Relaxed structures: Fe3Co

The outermost plane of Co on both faces of a (010) film of Fe3Co was replaced by Mn, Cu or Pd. The film has 16 atoms in its cell. They relaxed, at the in-plane lattice that an earlier step gave it.

A (010) film of Fe3Co, about 8 Å thick ({110} on the underlying cubic axes), spin-polarized, relaxed in PBE:
16
Lattice="8.0568 0 0 0 2.8394 0 0 0 19.0471" pbc="T T F"
Fe 2.04 0 6.484
Fe 6.017 0 6.484
Fe 0 1.42 6.523
Co 4.028 1.42 6.612
Fe 0 0 8.501
Co 4.028 0 8.513
Fe 2.025 1.42 8.506
Fe 6.032 1.42 8.506
Fe 2.025 0 10.541
Fe 6.032 0 10.541
Fe 0 1.42 10.546
Co 4.028 1.42 10.534
Co 4.028 0 12.435
Fe 0 0 12.524
Fe 2.04 1.42 12.563
Fe 6.017 1.42 12.563

A (010) film of Fe3Co, about 8 Å thick ({110} on the underlying cubic axes), with Mn for the outermost Co, spin-polarized, relaxed in PBE:
16
Lattice="8.0568 0 0 0 2.8394 0 0 0 19.081" pbc="T T F"
Fe 1.936 0 6.537
Fe 6.121 0 6.537
Mn 4.028 1.42 6.481
Fe 0 1.42 6.591
Co 4.028 0 8.535
Fe 2.036 1.42 8.516
Fe 6.021 1.42 8.516
Fe 0 0 8.559
Fe 0 1.42 10.522
Co 4.028 1.42 10.546
Fe 2.036 0 10.565
Fe 6.021 0 10.565
Fe 0 0 12.49
Fe 1.936 1.42 12.544
Fe 6.121 1.42 12.544
Mn 4.028 0 12.6

A (010) film of Fe3Co, about 8 Å thick ({110} on the underlying cubic axes), with Cu for the outermost Co, spin-polarized, relaxed in PBE:
16
Lattice="8.0568 0 0 0 2.8394 0 0 0 19.081" pbc="T T F"
Fe 1.963 0 6.521
Fe 6.094 0 6.521
Cu 4.028 1.42 6.539
Fe 0 1.42 6.552
Fe 0 0 8.539
Fe 2.031 1.42 8.51
Fe 6.025 1.42 8.51
Co 4.028 0 8.577
Fe 0 1.42 10.542
Co 4.028 1.42 10.504
Fe 2.031 0 10.571
Fe 6.025 0 10.571
Fe 0 0 12.529
Cu 4.028 0 12.542
Fe 1.963 1.42 12.56
Fe 6.094 1.42 12.56

A (010) film of Fe3Co, about 8 Å thick ({110} on the underlying cubic axes), with Pd for the outermost Co, spin-polarized, relaxed in PBE:
16
Lattice="8.0568 0 0 0 2.8394 0 0 0 19.081" pbc="T T F"
Pd 4.028 1.42 6.415
Fe 1.909 0 6.469
Fe 6.148 0 6.469
Fe 0 1.42 6.543
Fe 0 0 8.534
Fe 2.021 1.42 8.505
Fe 6.036 1.42 8.505
Co 4.028 0 8.587
Fe 0 1.42 10.547
Co 4.028 1.42 10.494
Fe 2.021 0 10.576
Fe 6.036 0 10.576
Fe 0 0 12.538
Fe 1.909 1.42 12.612
Fe 6.148 1.42 12.612
Pd 4.028 0 12.666
